Relaxed structures: Nb2Pt9Au

One point defect at a time was put into Nb2Pt9Au: Nb vacancy; Pt-on-Nb antisite; Pt vacancy (site 1 of 4). The perfect cell has 24 atoms. Its lattice was held, and the atoms relaxed.

Nb2Pt9Au (P4/mmm), relaxed in r2SCAN:
{"group": "P4/mmm", "cell": {"a": 3.983, "c": 11.902}, "sites": [["Au", "1a", 0, 0, 0], ["Nb", "2g", 0, 0, 0.3262], ["Pt", "1c", 0.5, 0.5, 0], ["Pt", "2e", 0, 0.5, 0.5], ["Pt", "2h", 0.5, 0.5, 0.3378], ["Pt", "4i", 0, 0.5, 0.1754]]}

Nb2Pt9Au (P4/mmm), relaxed in PBEsol:
{"group": "P4/mmm", "cell": {"a": 3.957, "c": 11.835}, "sites": [["Au", "1a", 0, 0, 0], ["Nb", "2g", 0, 0, 0.3268], ["Pt", "1c", 0.5, 0.5, 0], ["Pt", "2e", 0, 0.5, 0.5], ["Pt", "2h", 0.5, 0.5, 0.3373], ["Pt", "4i", 0, 0.5, 0.1747]]}

A neutral Nb vacancy in Nb2Pt9Au (P4/mmm), 24-atom cell, relaxed in r2SCAN:
{"group": "I4mm", "cell": {"a": 5.632, "c": 23.805}, "sites": [["Au", "2a", 0, 0, 0.0015], ["Au", "2a", 0, 0, 0.5014], ["Nb", "2a", 0, 0, 0.3353], ["Nb", "2a", 0, 0, 0.6627], ["Nb", "2a", 0, 0, 0.8316], ["Pt", "4b", 0, 0.5, 0.0009], ["Pt", "4b", 0, 0.5, 0.1692], ["Pt", "4b", 0, 0.5, 0.3309], ["Pt", "8c", 0.2483, 0.2483, 0.0892], ["Pt", "8c", 0.2495, 0.2495, 0.2493], ["Pt", "8c", 0.2499, 0.2499, 0.912]]}

A neutral Nb vacancy in Nb2Pt9Au (P4/mmm), 24-atom cell, relaxed in PBEsol:
{"group": "I4mm", "cell": {"a": 5.597, "c": 23.67}, "sites": [["Au", "2a", 0, 0, 0.0013], ["Au", "2a", 0, 0, 0.5017], ["Nb", "2a", 0, 0, 0.3349], ["Nb", "2a", 0, 0, 0.6632], ["Nb", "2a", 0, 0, 0.8318], ["Pt", "4b", 0, 0.5, 0.001], ["Pt", "4b", 0, 0.5, 0.1688], ["Pt", "4b", 0, 0.5, 0.3311], ["Pt", "8c", 0.2481, 0.2481, 0.0887], ["Pt", "8c", 0.2493, 0.2493, 0.2492], ["Pt", "8c", 0.2499, 0.2499, 0.4125]]}

A neutral Pt-on-Nb antisite in Nb2Pt9Au (P4/mmm), 24-atom cell, relaxed in r2SCAN:
{"group": "I4mm", "cell": {"a": 5.632, "c": 23.805}, "sites": [["Au", "2a", 0, 0, 0.0003], ["Au", "2a", 0, 0, 0.5007], ["Nb", "2a", 0, 0, 0.3371], ["Nb", "2a", 0, 0, 0.6616], ["Nb", "2a", 0, 0, 0.8325], ["Pt", "2a", 0, 0, 0.1659], ["Pt", "4b", 0, 0.5, 0.1692], ["Pt", "4b", 0, 0.5, 0.332], ["Pt", "4b", 0, 0.5, 0.499], ["Pt", "8c", 0.2475, 0.2475, 0.5863], ["Pt", "8c", 0.2487, 0.2487, 0.7515], ["Pt", "8c", 0.2499, 0.2499, 0.4126]]}

A neutral Pt-on-Nb antisite in Nb2Pt9Au (P4/mmm), 24-atom cell, relaxed in PBEsol:
{"group": "I4mm", "cell": {"a": 5.597, "c": 23.67}, "sites": [["Au", "2a", 0, 0, 0.0002], ["Au", "2a", 0, 0, 0.5007], ["Nb", "2a", 0, 0, 0.3366], ["Nb", "2a", 0, 0, 0.6625], ["Nb", "2a", 0, 0, 0.8327], ["Pt", "2a", 0, 0, 0.1658], ["Pt", "4b", 0, 0.5, 0.1688], ["Pt", "4b", 0, 0.5, 0.3321], ["Pt", "4b", 0, 0.5, 0.4993], ["Pt", "8c", 0.2477, 0.2477, 0.586], ["Pt", "8c", 0.2488, 0.2488, 0.7513], ["Pt", "8c", 0.2498, 0.2498, 0.413]]}

A neutral Pt vacancy (site 1 of 4) in Nb2Pt9Au (P4/mmm), 24-atom cell, relaxed in r2SCAN:
{"group": "I4/mmm", "cell": {"a": 5.632, "c": 23.805}, "sites": [["Au", "4c", 0, 0.5, 0], ["Nb", "8g", 0, 0.5, 0.162], ["Pt", "2b", 0, 0, 0.5], ["Pt", "4e", 0, 0, 0.1674], ["Pt", "4e", 0, 0, 0.33], ["Pt", "8f", 0.25, 0.25, 0.25], ["Pt", "16m", 0.2488, 0.2488, 0.4132]]}

A neutral Pt vacancy (site 1 of 4) in Nb2Pt9Au (P4/mmm), 24-atom cell, relaxed in PBEsol:
{"group": "I4/mmm", "cell": {"a": 5.597, "c": 23.67}, "sites": [["Au", "4c", 0, 0.5, 0], ["Nb", "8g", 0, 0.5, 0.1623], ["Pt", "2b", 0, 0, 0.5], ["Pt", "4e", 0, 0, 0.1672], ["Pt", "4e", 0, 0, 0.3304], ["Pt", "8f", 0.25, 0.25, 0.25], ["Pt", "16m", 0.2489, 0.2489, 0.4136]]}
